Relaxed structures: Au5Ag

Shear strain was applied to Au5Ag between [0001] and [11-20]. The strain is the decrease of the right angle between them, in hundredths of a radian. Indices refer to the conventional cell of the ordered crystal (P-62m). On the hexagonal axes of the simpler crystal in which Ag and Au aren't told apart, [0001] is of the type <0001> and [11-20] is of the type <10-10>. Only the atoms relaxed in the strained cells.

Au5Ag (P-62m), relaxed in SCAN+rVV10 (VASP):
{"group": "P-62m", "cell": {"a": 4.958, "c": 4.772}, "sites": [["Ag", "1a", 0, 0, 0], ["Au", "2c", "1/3", "2/3", 0], ["Au", "3g", 0, 0.666, 0.5]]}

Au5Ag (P-62m), relaxed in HSE06 (our DFT code):
{"group": "P-62m", "cell": {"a": 5.021, "c": 4.838}, "sites": [["Ag", "1a", 0, 0, 0], ["Au", "2c", "1/3", "2/3", 0], ["Au", "3g", 0, 0.665, 0.5]]}

Au5Ag (P-62m), +0.75% shear strain between [0001] and [11-20], relaxed in r2SCAN (our DFT code):
{"group": "Cm", "cell": {"a": 5.018, "b": 8.691, "c": 4.821, "beta": 90.43}, "sites": [["Ag", "2a", 0.4999, 0.5, 0], ["Au", "2a", 0.3337, 0, 0.5001], ["Au", "4b", 0.3333, 0.3332, 0.5], ["Au", "4b", 0.4999, "1/6", 0]]}

Au5Ag (P-62m), +0.75% shear strain between [0001] and [11-20], relaxed in PBEsol (our DFT code):
{"group": "Cm", "cell": {"a": 4.967, "b": 8.603, "c": 4.762, "beta": 90.43}, "sites": [["Ag", "2a", 0.5, 0.5, 0], ["Au", "2a", 0.3337, 0, 0.5], ["Au", "4b", 0.3332, 0.3332, 0.5], ["Au", "4b", 0.5, 0.1667, 0]]}

Au5Ag (P-62m), +0.75% shear strain between [0001] and [11-20], relaxed in HSE06 (our DFT code):
{"group": "Cm", "cell": {"a": 5.021, "b": 8.696, "c": 4.838, "beta": 90.43}, "sites": [["Ag", "2a", 0.5, 0.5, 0], ["Au", "2a", 0.335, 0, 0.5], ["Au", "4b", 0.3326, 0.3325, 0.5], ["Au", "4b", 0.5, 0.1667, 0]]}

Au5Ag (P-62m), +1.5% shear strain between [0001] and [11-20], relaxed in r2SCAN (our DFT code):
{"group": "Cm", "cell": {"a": 5.018, "b": 8.691, "c": 4.821, "beta": 90.86}, "sites": [["Ag", "2a", 0.4997, 0.5, 0], ["Au", "2a", 0.3339, 0, 0.5001], ["Au", "4b", 0.3335, 0.3332, 0.4999], ["Au", "4b", 0.4997, 0.1667, 0]]}

Au5Ag (P-62m), +1.5% shear strain between [0001] and [11-20], relaxed in PBEsol (our DFT code):
{"group": "Cm", "cell": {"a": 4.967, "b": 8.603, "c": 4.762, "beta": 90.86}, "sites": [["Ag", "2a", 0.4998, 0.5, 0], ["Au", "2a", 0.3339, 0, 0.5], ["Au", "4b", 0.3334, 0.3332, 0.5], ["Au", "4b", 0.4998, 0.1667, 0]]}

Au5Ag (P-62m), +1.5% shear strain between [0001] and [11-20], relaxed in HSE06 (our DFT code):
{"group": "Cm", "cell": {"a": 5.021, "b": 8.696, "c": 4.838, "beta": 90.86}, "sites": [["Ag", "2a", 0.4999, 0.5, 0], ["Au", "2a", 0.3351, 0, 0.4999], ["Au", "4b", 0.3327, 0.3325, 0.5], ["Au", "4b", 0.4999, 0.1667, 0]]}

Au5Ag (P-62m), +2.25% shear strain between [0001] and [11-20], relaxed in r2SCAN (our DFT code):
{"group": "Cm", "cell": {"a": 5.018, "b": 8.691, "c": 4.821, "beta": 91.29}, "sites": [["Ag", "2a", 0.4994, 0.5, 0], ["Au", "2a", 0.3343, 0, 0.5002], ["Au", "4b", 0.3339, 0.3332, 0.4999], ["Au", "4b", 0.4993, "1/6", 0]]}

Au5Ag (P-62m), +2.25% shear strain between [0001] and [11-20], relaxed in PBEsol (our DFT code):
{"group": "Cm", "cell": {"a": 4.968, "b": 8.603, "c": 4.762, "beta": 91.29}, "sites": [["Ag", "2a", 0.4995, 0.5, 0], ["Au", "2a", 0.3342, 0, 0.5], ["Au", "4b", 0.3337, 0.3332, 0.5], ["Au", "4b", 0.4995, 0.1667, 0]]}

Au5Ag (P-62m), +2.25% shear strain between [0001] and [11-20], relaxed in SCAN+rVV10 (VASP):
{"group": "Cm", "cell": {"a": 4.959, "b": 8.589, "c": 4.771, "beta": 91.29}, "sites": [["Ag", "2a", 0.4995, 0.5, 0.0001], ["Au", "2a", 0.3346, 0, 0.5006], ["Au", "4b", 0.3336, 0.333, 0.4997], ["Au", "4b", 0.4994, 0.1667, 0]]}

Au5Ag (P-62m), +2.25% shear strain between [0001] and [11-20], relaxed in HSE06 (our DFT code):
{"group": "Cm", "cell": {"a": 5.021, "b": 8.696, "c": 4.838, "beta": 91.29}, "sites": [["Ag", "2a", 0.4997, 0.5, 0], ["Au", "2a", 0.3353, 0, 0.4999], ["Au", "4b", 0.3329, 0.3326, 0.5], ["Au", "4b", 0.4997, 0.1666, 0]]}
